Relaxed structures: TiOCl

Sheets with different numbers of (001) layers were taken from layered TiOCl, stacked as in the bulk. Each sheet stands free in vacuum, and its atoms and in-plane lattice relaxed.

TiOCl (Pmmn), relaxed in r2SCAN+D3(BJ) (VASP):
{"group": "Pmmn", "origin": 2, "cell": {"a": 3.245, "b": 3.989, "c": 7.424}, "sites": [["Cl", "2a", 0.25, 0.25, 0.6673], ["O", "2a", 0.25, 0.25, 0.0796], ["Ti", "2b", 0.25, 0.75, 0.0936]]}

TiOCl (Pmmn), relaxed in rev-vdW-DF2 (VASP):
{"group": "Pmmn", "origin": 2, "cell": {"a": 3.243, "b": 3.996, "c": 7.473}, "sites": [["Cl", "2a", 0.25, 0.25, 0.6683], ["O", "2a", 0.25, 0.25, 0.0805], ["Ti", "2b", 0.25, 0.75, 0.0929]]}

A sheet of TiOCl (Pmmn), 1 layer, unstable to distortion according to a learned potential, relaxed in r2SCAN+D3(BJ) (VASP):
6
Lattice="3.2435 0 0 0 3.9999 0 0 0 17.957" pbc="T T F"
Cl 1.622 2 6.503
Ti 0 2 8.288
O 0 0 8.397
O 1.622 2 9.56
Ti 1.622 0 9.669
Cl 0 0 11.454

A sheet of TiOCl (Pmmn), 1 layer, unstable to distortion according to a learned potential, relaxed in rev-vdW-DF2 (VASP):
6
Lattice="3.2326 0 0 0 4.0009 0 0 0 17.957" pbc="T T F"
Cl 1.616 2 6.49
Ti 0 2 8.282
O 0 0 8.381
O 1.616 2 9.576
Ti 1.616 0 9.675
Cl 0 0 11.467

A sheet of TiOCl (Pmmn), 2 layers, relaxed in r2SCAN+D3(BJ) (VASP):
12
Lattice="3.2425 0 0 0 3.9995 0 0 0 25.4287" pbc="T T F"
Cl 1.621 2 6.488
Ti 0 2 8.274
O 0 0 8.381
O 1.621 2 9.546
Ti 1.621 0 9.653
Cl 0 0 11.435
Cl 1.621 2 13.993
Ti 0 2 15.775
O 0 0 15.882
O 1.621 2 17.048
Ti 1.621 0 17.155
Cl 0 0 18.941

A sheet of TiOCl (Pmmn), 2 layers, relaxed in rev-vdW-DF2 (VASP):
12
Lattice="3.2333 0 0 0 4.0016 0 0 0 25.4287" pbc="T T F"
Cl 1.617 2.001 6.457
Ti 0 2.001 8.249
O 0 0 8.347
O 1.617 2.001 9.543
Ti 1.617 0 9.641
Cl 0 0 11.43
Cl 1.617 2.001 13.999
Ti 0 2.001 15.788
O 0 0 15.885
O 1.617 2.001 17.082
Ti 1.617 0 17.18
Cl 0 0 18.971
